Ti3Nb3Si2 (Pmm2)

Ti3Nb3Si2 was modelled from Ti3Si (Pmmn) by making a 1 + 1 superlattice of Ti and Nb (100) planes.

How was it computed?
Structure relaxed by r2SCAN in the program VASP. Relaxed separately: PBEsol (GPAW) and the machine-learned potential PET-MAD-S 1.6.

Computing times, on virtual CPUs of a shared Intel Xeon server
Method | k-points | One run
r2SCAN (VASP) | 9×8×7 | not given
PBEsol (GPAW) | 9×8×7 | 3.3 min on 4 CPUs
MS-PBEl (VASP) | 9×8×7 | not given
TPSS (VASP) | 9×8×7 | not given
PET-MAD-S 1.6 | n/a | under 1 s on 1 CPU
One run is the wall time to compute the 8-atom cell from scratch, at fixed geometry with those k-points, plus any analysis of its bands, orbitals and charges, which differs between methods.

A machine-learned potential finds that this structure, once disturbed, distorts and gains at least 24 meV per atom. Optical values are for the mean permittivity over polarisations, from direct transitions, broadened by 0.1 eV or more, and lack excitons, local fields and phonons. They have a k-mesh of their own (14×12×10), which can leave them a few per cent off. Free electrons have Gaussian fillings of 0.2 eV here, and an assumed damping of 0.1 eV. In tests on known metals, the reflectance of orange or red light was typically 5 points off, but up to 30 in coloured ones such as copper and gold. In tests on known crystals, the index and extinction at 193 nm were typically 0.1 off, and at times 0.6. The density of states is a broadened average over interpolated bands, and can be 20% or more from the value at the Fermi level itself.

Where are the atoms?
The crystal is orthorhombic (Pmm2). Its primitive cell in POSCAR format:
Ti3Nb3Si2
1.0
0 0 -4.5305
0 -5.2823 0
-5.3816 0 0
Si Nb Ti
2 3 3
Direct
0.5 0.828 0
0 0.1726 0.5
0.5 0.8868 0.5
0.5 0.3544 0.758
0.5 0.3544 0.242
0 0.1094 0
0 0.6473 0.7496
0 0.6473 0.2504

What does the calculation predict?
Formation energy (eV/atom): r2SCAN gives −0.355, PBEsol gives −0.378, PET-MAD-S 1.6 gives −0.345
Volume per atom (Å³): r2SCAN gives 16.10, PBEsol gives 15.73, PET-MAD-S 1.6 gives 16.18
Reflectance at 589 nm (%): r2SCAN gives 56.2, PBEsol gives 56.0
Refractive index at 589 nm: r2SCAN gives 3.58, PBEsol gives 3.57
Extinction coefficient at 193 nm: r2SCAN gives 2.25, PBEsol gives 2.33
Density of states within 0.4 eV of E_F (states/eV per atom): r2SCAN gives 0.83, PBEsol gives 0.88

It has no band gap in r2SCAN, and the states at the Fermi level are mainly Ti d and Nb d.

What is known of its stability?
At 0 K, PET-MAD-S 1.6 finds it unstable, with imaginary vibration at the zone centre (down to 85i cm⁻¹).